Relaxed structures: InAlSeTe

In InAlSeTe, one In atom in 8 (next to 1 Al and 3 Te) was replaced by Co or Cd. All runs used one cell of 32 atoms, in which the atoms and the lattice relaxed.

InAlSeTe (P3m1), relaxed in rev-vdW-DF2 (VASP):
{"group": "P3m1", "cell": {"a": 4.056, "c": 17.216}, "sites": [["Al", "1a", 0, 0, 0.1638], ["Al", "1c", "2/3", "1/3", 0.8291], ["In", "1a", 0, 0, 0.3184], ["In", "1c", "2/3", "1/3", 0.6737], ["Se", "1a", 0, 0, 0.5983], ["Se", "1c", "2/3", "1/3", 0.1036], ["Te", "1a", 0, 0, 0.9049], ["Te", "1c", "2/3", "1/3", 0.4084]]}

Co substituting for In (next to 1 Al and 3 Te) in InAlSeTe (P3m1), 1 in 8, spin-polarized, relaxed in rev-vdW-DF2 (VASP):
{"group": "P3m1", "cell": {"a": 8.043, "c": 16.941}, "sites": [["Al", "1a", 0, 0, 0.8019], ["Al", "1b", "1/3", "2/3", 0.1699], ["Al", "3d", 0.0023, 0.5011, 0.8416], ["Al", "3d", 0.3325, 0.1662, 0.17], ["Co", "1a", 0, 0, 0.6633], ["In", "1b", "1/3", "2/3", 0.3285], ["In", "3d", 0.0158, 0.5079, 0.6863], ["In", "3d", 0.3335, 0.1668, 0.3278], ["Se", "1a", 0, 0, 0.4051], ["Se", "1b", "1/3", "2/3", 0.9057], ["Se", "3d", 0.3196, 0.1598, 0.89], ["Se", "3d", 0.5005, 0.0011, 0.406], ["Te", "1a", 0, 0, 0.0917], ["Te", "1b", "1/3", "2/3", 0.5833], ["Te", "3d", 0.3139, 0.157, 0.6026], ["Te", "3d", 0.5004, 0.0007, 0.0924]]}

Cd substituting for In (next to 1 Al and 3 Te) in InAlSeTe (P3m1), 1 in 8, spin-polarized, relaxed in rev-vdW-DF2 (VASP):
{"group": "P3m1", "cell": {"a": 8.02, "c": 17.4}, "sites": [["Al", "1a", 0, 0, 0.8341], ["Al", "1b", "1/3", "2/3", 0.1707], ["Al", "3d", 0.3336, 0.1668, 0.1708], ["Al", "3d", 0.5027, 0.0055, 0.838], ["Cd", "1a", 0, 0, 0.6864], ["In", "1b", "1/3", "2/3", 0.3241], ["In", "3d", 0.3338, 0.1669, 0.3245], ["In", "3d", 0.5031, 0.0063, 0.6842], ["Se", "1a", 0, 0, 0.4005], ["Se", "1b", "1/3", "2/3", 0.8945], ["Se", "3d", 0.0007, 0.5003, 0.4006], ["Se", "3d", 0.3348, 0.1674, 0.8994], ["Te", "1a", 0, 0, 0.0948], ["Te", "1b", "1/3", "2/3", 0.5939], ["Te", "3d", 0.0001, 0.5, 0.0945], ["Te", "3d", 0.3329, 0.1665, 0.5884]]}
